Crystal record: LaRh2Li4 (I4/mmm)

LaRh2Li4 was modelled from LaRh2Cu4 (I4/mmm) by replacing Cu by Li.

We optimised the atoms and lattice with plane-wave r2SCAN, keeping the symmetry. For comparison we relaxed it with the hybrid HSE06, PBEsol and the machine-learned potential MACE-MPA-0.

Computing times, on virtual CPUs of a shared AMD EPYC server
Method | k-points | One run
r2SCAN | 9×9×9 | 24 s on 1 CPU
PBEsol | 9×9×9 | 23 s on 1 CPU
r2SCAN+SOC | 9×9×9 | 89 s on 1 CPU
HSE06 | 7×7×7 | 35 s on 4 CPUs
MACE-MPA-0 | n/a | under 1 s on 1 CPU
PBEsol+DMFT (w2dynamics) | 10×10×10 | not given
One run is the wall time to compute the 7-atom cell from scratch, at fixed geometry with those k-points, plus any analysis of its bands, orbitals and charges, which differs between methods. DMFT's k-points and times are for primitive cells, which can have fewer atoms, and one run covers its bands and all the iterations of its loop.

A machine-learned potential finds that this structure, once disturbed, distorts and gains at least 121 meV per atom. HSE06 tends to make a metal's bands too wide and its moments too large, so a GGA is often nearer to measurement. The density of states is a broadened average over interpolated bands, and can be 20% or more from the value at the Fermi level itself.

The crystal is tetragonal (I4/mmm). Its primitive cell in extended XYZ format, in Å:
7
Lattice="-3.2497 3.2497 2.6612 3.2497 -3.2497 2.6612 3.2497 3.2497 -2.6612" pbc="T T T"
Li 1.997 1.997 0
Li 1.253 1.253 2.661
Li 1.253 -1.253 2.661
Li -1.253 1.253 2.661
Rh 0 3.25 1.331
Rh 3.25 0 1.331
La 0 0 0

Method | Formation energy (eV/atom) | Volume per atom (Å³) | Density of states at E_F (states/eV per atom) | Highest phonon at Γ (cm⁻¹)
r2SCAN | −0.068 | 16.06 | 0.80 | n/a
HSE06 | −0.121 | 15.84 | 0.46 | 491
PBEsol | −0.034 | 15.58 | 0.82 | 466
MACE-MPA-0 | −0.124 | 16.58 | n/a | 438

It has no band gap in r2SCAN. It has none in HSE06 either. Dynamical mean-field theory (PBEsol+DMFT in w2dynamics; U = 4.5 eV and J = 0.67 eV on Rh d; no 4f states) describes the paramagnet at 600 K. Such results depend on U and J. The paramagnet is a Fermi liquid. It has a mass enhancement of 1.1 and no large unscreened d moment.

At 0 K, PBEsol finds it unstable against strain.